Relaxed structures: BiFeO3

One point defect at a time was put into BiFeO3: Fe vacancy; Bi-on-Fe antisite; Fe-on-Bi antisite. The perfect cell has 30 atoms. Its lattice was held, and the atoms relaxed.

A neutral Bi-on-Fe antisite in BiFeO3 (R3c), 30-atom cell, spin-polarized, relaxed in PBE (Quantum ESPRESSO):
30
Lattice="-2.8093 4.8659 0 2.8093 4.8659 0 0 0 -14.0209" pbc="T T T"
Bi 0 0 -13.784
O -1.085 2.077 -13.199
O 1.553 2.888 -13.199
O -0.468 4.767 -13.199
Fe 0 6.488 -12.4
Bi 0 3.244 -11.501
O 1.114 5.351 -10.993
O -1.542 6.091 -10.993
O 0.427 8.022 -10.993
Fe 0 0 -10.175
Bi 0 6.488 -9.294
O -0.421 1.54 -8.768
O 1.686 3.731 -8.768
O -1.265 4.46 -8.768
Fe 0 3.244 -7.919
Bi 0 0 -7.104
O 1.137 2.073 -6.53
O -1.582 2.845 -6.53
O 0.445 4.814 -6.53
Fe 0 6.488 -5.614
Bi 0 3.244 -4.871
O -0.893 5.282 -4.151
O 1.491 6.317 -4.151
O -0.598 7.865 -4.151
Bi 0 0 -3.129
Bi 0 6.488 -2.278
O 0.578 1.597 -1.418
O -1.716 3.567 -1.418
O 1.137 4.568 -1.418
Fe 0 3.244 -0.554

A neutral Fe-on-Bi antisite in BiFeO3 (R3c), 30-atom cell, spin-polarized, relaxed in PBE (Quantum ESPRESSO):
30
Lattice="-2.8093 4.8659 0 2.8093 4.8659 0 0 0 -14.0209" pbc="T T T"
O -1.136 2.115 -13.329
O 1.546 2.825 -13.329
O -0.41 4.792 -13.329
Fe 0 6.488 -12.435
Bi 0 3.244 -11.663
O 1.135 5.348 -10.962
O -1.555 6.075 -10.962
O 0.419 8.041 -10.962
Fe 0 0 -10.058
Bi 0 6.488 -9.286
O -0.445 1.516 -8.608
O 1.719 3.722 -8.608
O -1.274 4.493 -8.608
Fe 0 3.244 -7.829
Fe 0 0 -7.153
O 0.982 1.715 -6.354
O -1.815 3.158 -6.354
O 0.833 4.859 -6.354
Fe 0 6.488 -5.561
Bi 0 3.244 -4.747
O -1.061 5.28 -3.995
O 1.576 6.173 -3.995
O -0.515 8.011 -3.995
Fe 0 0 -3.157
Bi 0 6.488 -2.349
O 0.409 1.544 -1.669
O -1.677 3.739 -1.669
O 1.267 4.448 -1.669
Fe 0 3.244 -0.783
Bi 0 0 -0.002
